Relaxed structures: SrPd12

One point defect at a time was put into SrPd12: Pd vacancy (site 1 of 3); N interstitial. The perfect cell has 26 atoms. Its lattice was held, and the atoms relaxed.

SrPd12 (Immm), relaxed in r2SCAN:
{"group": "Immm", "cell": {"a": 5.222, "b": 9.106, "c": 9.106}, "sites": [["Pd", "4g", 0, 0.3546, 0], ["Pd", "4h", 0, 0.277, 0.5], ["Pd", "4i", 0, 0, 0.3546], ["Pd", "4j", 0, 0.5, 0.2767], ["Pd", "8k", 0.25, 0.25, 0.25], ["Sr", "2a", 0, 0, 0]]}

SrPd12 (Immm), relaxed in PBEsol:
{"group": "Immm", "cell": {"a": 5.185, "b": 9.022, "c": 9.022}, "sites": [["Pd", "4g", 0, 0.3544, 0], ["Pd", "4h", 0, 0.2773, 0.5], ["Pd", "4i", 0, 0, 0.3544], ["Pd", "4j", 0, 0.5, 0.2771], ["Pd", "8k", 0.25, 0.25, 0.25], ["Sr", "2a", 0, 0, 0]]}

A neutral Pd vacancy (site 1 of 3) in SrPd12 (Immm), 26-atom cell, relaxed in r2SCAN:
25
Lattice="-4.5532 -4.5532 2.611 -4.5532 4.5532 -2.611 -4.5532 -4.5532 -7.8329" pbc="T T T"
Pd -6.888 -2.266 -9.122
Pd -11.431 -2.33 -9.035
Pd -7.061 0.072 -7.905
Pd -10.444 -4.556 -7.829
Pd -7.796 -4.575 -7.765
Sr -4.579 -4.57 -7.813
Pd -9.194 -2.065 -7.725
Pd -6.83 -2.277 -6.527
Pd -4.466 -2.489 -5.33
Pd -5.864 0.022 -5.29
Pd -9.119 -5.872 -5.246
Pd -9.094 -3.235 -5.198
Sr -9.081 0.017 -5.242
Pd -6.599 -4.625 -5.15
Pd -6.772 -2.287 -3.933
Pd -4.523 -1.328 -2.66
Pd -7.769 -4.55 -2.615
Pd -9.094 -2.023 -2.628
Pd -7.062 -0.004 -2.621
Pd -4.583 1.328 -2.562
Pd -6.782 -6.777 -1.409
Pd -6.83 -2.277 -1.305
Pd -2.277 -2.277 -1.305
Pd -6.598 -4.549 0.01
Pd -4.566 -2.531 0.017

A neutral Pd vacancy (site 1 of 3) in SrPd12 (Immm), 26-atom cell, relaxed in PBEsol:
25
Lattice="-4.5111 -4.5111 2.5922 -4.5111 4.5111 -2.5922 -4.5111 -4.5111 -7.7768" pbc="T T T"
Pd -6.824 -2.243 -9.057
Pd -11.323 -2.306 -8.974
Pd -10.348 -4.515 -7.773
Sr -4.536 -4.529 -7.759
Pd -6.997 0.07 -7.845
Pd -7.721 -4.532 -7.714
Pd -9.108 -2.045 -7.671
Pd -6.767 -2.256 -6.481
Pd -4.425 -2.466 -5.291
Pd -9.035 -5.818 -5.207
Pd -9.009 -3.204 -5.162
Sr -8.997 0.017 -5.203
Pd -5.812 0.021 -5.247
Pd -6.536 -4.581 -5.116
Pd -6.709 -2.268 -3.904
Pd -7.697 -4.507 -2.596
Pd -9.01 -2.002 -2.61
Pd -4.483 -1.318 -2.639
Pd -6.998 -0.004 -2.601
Pd -4.54 1.318 -2.545
Pd -6.721 -6.717 -1.395
Pd -6.767 -2.256 -1.296
Pd -2.256 -2.256 -1.296
Pd -6.535 -4.507 0.009
Pd -4.523 -2.509 0.018

A neutral N interstitial in SrPd12 (Immm), 26-atom cell, relaxed in r2SCAN:
{"group": "C2/m", "cell": {"a": 10.497, "b": 9.106, "c": 10.444, "beta": 119.83}, "sites": [["N", "2a", 0, 0, 0], ["Pd", "4e", 0.25, 0.25, 0], ["Pd", "4f", 0.25, 0.25, 0.5], ["Pd", "4g", 0, 0.2241, 0], ["Pd", "4h", 0, 0.2254, 0.5], ["Pd", "4i", 0.1456, 0.5, 0.0709], ["Pd", "4i", 0.1456, 0.5, 0.5762], ["Pd", "4i", 0.2234, 0, 0.1137], ["Pd", "4i", 0.2268, 0, 0.6109], ["Pd", "8j", 0.0009, 0.3541, 0.7521], ["Pd", "8j", 0.2475, 0.2463, 0.7483], ["Sr", "4i", 0.0001, 0, 0.2579]]}

A neutral N interstitial in SrPd12 (Immm), 26-atom cell, relaxed in PBEsol:
27
Lattice="-4.5111 -4.5111 2.5922 -4.5111 4.5111 -2.5922 -4.5111 -4.5111 -7.7768" pbc="T T T"
Pd -11.248 -2.233 -9.051
Pd -6.797 -2.233 -9.051
Pd -10.34 -4.514 -7.772
Pd -7.705 -4.514 -7.772
Pd -6.993 0 -7.758
Sr -4.511 -4.511 -7.675
Pd -9.022 -2.032 -7.735
Pd -6.767 -2.256 -6.462
Pd -9.022 -5.827 -5.19
Pd -6.54 -4.511 -5.165
Pd -4.511 -2.479 -5.188
Pd -5.828 0.003 -5.151
Pd -9.022 -3.195 -5.14
Pd -6.767 -6.767 -3.869
Pd -6.737 -2.278 -3.872
Pd -2.286 -2.278 -3.872
Sr -4.511 -4.512 -2.656
Pd -7.705 -4.508 -2.559
Pd -9.022 -2.018 -2.592
Pd -4.511 -1.316 -2.563
Pd -7 0 -2.573
Pd -4.511 1.316 -2.584
Pd -6.767 -2.256 -1.277
Pd -2.256 -2.256 -1.277
Pd -6.533 -4.511 0.019
N -4.511 -4.511 0.02
Pd -4.511 -2.493 0.038
